Computed properties of Si5GeC2Sn2 (Imm2)

Si5GeC2Sn2 was built from Si5Ge3Sn2 (Imm2; itself made from Ge by substitution) by replacing 66.7% of the Ge by C in an ordered pattern.

How was it computed?
PBEsol: plane-wave DFT, gave the structure

Computing times, on virtual CPUs of a shared Intel Xeon (Granite Rapids) server
Method | k-points | One run
PBEsol | 8×8×8 | 2.9 min on 1 CPU
r2SCAN | 8×8×8 | 4.2 min on 1 CPU
One run is the wall time to compute the 10-atom cell from scratch, at fixed geometry with those k-points, plus any analysis of its bands, orbitals and charges, which differs between methods.

The density of states is a broadened average over interpolated bands, and can be 20% or more from the value at the Fermi level itself. The formation energy's elemental references include diamond-cubic C.

Where are the atoms?
The crystal is orthorhombic (Imm2). Its primitive cell in extended XYZ format, in Å:
10
Lattice="-1.8439 1.7934 13.7845 1.8439 -1.7934 13.7845 1.8439 1.7934 -13.7845" pbc="T T T"
Si 0 0 0.484
Si 1.844 0 4.423
Si 0 0 21.641
Si 1.844 0 9.319
Si 0 0 10.674
C 0 1.793 1.351
C 0 1.793 6.963
Ge 0 0 5.869
Sn 0 0 16.401
Sn 0 1.793 12.475

What is known of its stability?
In PBEsol it is unstable against its elements.

What does the calculation predict?
Method | Formation energy (eV/atom) | Volume per atom (Å³) | Density of states within 0.4 eV of E_F (states/eV per atom)
PBEsol | 0.477 | 18.23 | 0.23

It has no band gap in PBEsol. With 11×11×11 k-points in place of 8×8×8, PBEsol gives a density of states within 0.4 eV of E_F of 0.27 states/eV per atom.